Relaxed structures: CdPbP2

In CdPbP2 at 2 GPa, every Pb atom was replaced by Si, Ge or Sn. Each began in the structure of CdPbP2, and the atoms and the lattice relaxed at 2 GPa within its symmetry.

CdSiP2 (P-4m2), at 2 GPa, relaxed in PBE (VASP):
{"group": "P-4m2", "cell": {"a": 3.776, "c": 5.938}, "sites": [["Cd", "1a", 0, 0, 0], ["P", "2g", 0, 0.5, 0.283], ["Si", "1c", 0.5, 0.5, 0.5]]}

CdGeP2 (P-4m2), at 2 GPa, relaxed in PBE (VASP):
{"group": "P-4m2", "cell": {"a": 3.896, "c": 5.938}, "sites": [["Cd", "1a", 0, 0, 0], ["Ge", "1c", 0.5, 0.5, 0.5], ["P", "2g", 0, 0.5, 0.2711]]}

CdSnP2 (P-4m2), at 2 GPa, relaxed in PBE (VASP):
{"group": "P-4m2", "cell": {"a": 4.115, "c": 5.99}, "sites": [["Cd", "1a", 0, 0, 0], ["P", "2g", 0, 0.5, 0.2506], ["Sn", "1c", 0.5, 0.5, 0.5]]}
